Relaxed structures: LiCoO2

Biaxial strain was applied to LiCoO2 in the (11-20) plane. Positive strain is tensile. The atoms and the rest of the lattice relaxed, so that the only stress is the imposed one.

LiCoO2 (R-3m), relaxed in AM05 (Quantum ESPRESSO):
{"group": "R-3m", "cell": {"a": 2.816, "c": 13.865}, "sites": [["Co", "3b", 0, 0, 0.5], ["Li", "3a", 0, 0, 0], ["O", "6c", 0, 0, 0.2387]]}

LiCoO2 (R-3m), -0.5% biaxial strain in the (11-20) plane, relaxed in PBEsol (VASP):
{"group": "C2/m", "cell": {"a": 4.852, "b": 2.823, "c": 4.853, "beta": 109.46}, "sites": [["Co", "2d", 0, 0.5, 0.5], ["Li", "2a", 0, 0, 0], ["O", "4i", 0.2388, 0, 0.7181]]}

LiCoO2 (R-3m), -0.5% biaxial strain in the (11-20) plane, relaxed in BLYP (SIESTA):
{"group": "C2/m", "cell": {"a": 4.979, "b": 2.895, "c": 4.995, "beta": 109.4}, "sites": [["Co", "2d", 0, 0.5, 0.5], ["Li", "2a", 0, 0, 0], ["O", "4i", 0.2389, 0, 0.7183]]}

LiCoO2 (R-3m), -1% biaxial strain in the (11-20) plane, relaxed in PBEsol (VASP):
{"group": "C2/m", "cell": {"a": 4.827, "b": 2.83, "c": 4.829, "beta": 109.46}, "sites": [["Co", "2d", 0, 0.5, 0.5], ["Li", "2a", 0, 0, 0], ["O", "4i", 0.2384, 0, 0.719]]}

LiCoO2 (R-3m), -1% biaxial strain in the (11-20) plane, relaxed in BLYP (SIESTA):
{"group": "C2/m", "cell": {"a": 4.954, "b": 2.902, "c": 4.97, "beta": 109.4}, "sites": [["Co", "2d", 0, 0.5, 0.5], ["Li", "2a", 0, 0, 0], ["O", "4i", 0.2387, 0, 0.7192]]}

LiCoO2 (R-3m), -1.5% biaxial strain in the (11-20) plane, relaxed in PBEsol (VASP):
{"group": "C2/m", "cell": {"a": 4.803, "b": 2.838, "c": 4.804, "beta": 109.46}, "sites": [["Co", "2d", 0, 0.5, 0.5], ["Li", "2a", 0, 0, 0], ["O", "4i", 0.2381, 0, 0.7199]]}

LiCoO2 (R-3m), -1.5% biaxial strain in the (11-20) plane, relaxed in AM05 (Quantum ESPRESSO):
{"group": "C2/m", "cell": {"a": 4.805, "b": 2.838, "c": 4.826, "beta": 109.38}, "sites": [["Co", "2d", 0, 0.5, 0.5], ["Li", "2a", 0, 0, 0], ["O", "4i", 0.2377, 0, 0.7187]]}

LiCoO2 (R-3m), -1.5% biaxial strain in the (11-20) plane, relaxed in BLYP (SIESTA):
{"group": "C2/m", "cell": {"a": 4.929, "b": 2.909, "c": 4.945, "beta": 109.4}, "sites": [["Co", "2d", 0, 0.5, 0.5], ["Li", "2a", 0, 0, 0], ["O", "4i", 0.2384, 0, 0.72]]}

LiCoO2 (R-3m), -1.5% biaxial strain in the (11-20) plane, other dimensions held, relaxed in PBEsol (VASP):
{"group": "C2/m", "cell": {"a": 4.803, "b": 2.815, "c": 4.804, "beta": 109.46}, "sites": [["Co", "2d", 0, 0.5, 0.5], ["Li", "2a", 0, 0, 0], ["O", "4i", 0.239, 0, 0.7207]]}

LiCoO2 (R-3m), -1.5% biaxial strain in the (11-20) plane, other dimensions held, relaxed in BLYP (SIESTA):
{"group": "C2/m", "cell": {"a": 4.929, "b": 2.889, "c": 4.945, "beta": 109.4}, "sites": [["Co", "2d", 0, 0.5, 0.5], ["Li", "2a", 0, 0, 0], ["O", "4i", 0.2391, 0, 0.7206]]}
